NbCo4Ti5 (P4/mmm)

This crystal was derived from NbCo4Al5 (P4/mmm) by replacing Al by Ti.

How was it computed?
We optimised the atoms and lattice with plane-wave PBEsol in GPAW, keeping the symmetry. We then ran r2SCAN (VASP) on the result. For comparison we relaxed it with the machine-learned potential PET-OMat-S.

Computing times, on virtual CPUs of a shared Intel Xeon server
Method | k-points | One run
PBEsol (GPAW) | 11×11×2 | 7.6 min on 8 CPUs
r2SCAN (VASP) | 11×11×2 | not given
PET-OMat-S | n/a | under 1 s on 1 CPU
PBEsol+DMFT (w2dynamics) | 12×12×2 | not given
One run is the wall time to compute the 10-atom cell from scratch, at fixed geometry with those k-points, plus any analysis of its bands, orbitals and charges, which differs between methods. DMFT's k-points and times are for primitive cells, which can have fewer atoms, and one run covers its bands and all the iterations of its loop.

The density of states is a broadened average over interpolated bands, and can be 20% or more from the value at the Fermi level itself. The spins were started parallel, and another order may lie lower.

Where are the atoms?
Tetragonal, P4/mmm (No. 123), with a = 2.954 Å, c = 15.534 Å
Ti 1d (1/2, 1/2, 1/2), 2h (1/2, 1/2, 0.1231), 2h (1/2, 1/2, 0.3109)
Co 2g (0, 0, 0.2174), 2g (0, 0, 0.4046)
Nb 1a (0, 0, 0)

What does the calculation predict?
Property | PBEsol | PET-OMat-S | r2SCAN
Formation energy (eV/atom) | −0.321 | −0.309 | n/a
Spin moment per atom (μB) | 0.19 | n/a | 0.35
Volume per atom (Å³) | 13.55 | 14.10 | n/a
Bulk modulus (GPa) | n/a | 149 | n/a
Density of states at E_F (states/eV per atom) | 1.04 | n/a | 0.69

It has no band gap in PBEsol, and the states at the Fermi level are mainly Co d and Ti d. Dynamical mean-field theory (PBEsol+DMFT in w2dynamics; U = 7.3 eV and J = 0.88 eV on Co d; U = 3 eV and J = 0.48 eV on Nb d; U = 3.7 eV and J = 0.57 eV on Ti d) describes the paramagnet at 600 K. Such results depend on U and J. The paramagnet is a Fermi liquid. It has a mass enhancement of 1.5 and no large unscreened d moment.

What is known of its stability?
At 0 K, PET-OMat-S finds no imaginary vibration in a supercell of 40 atoms.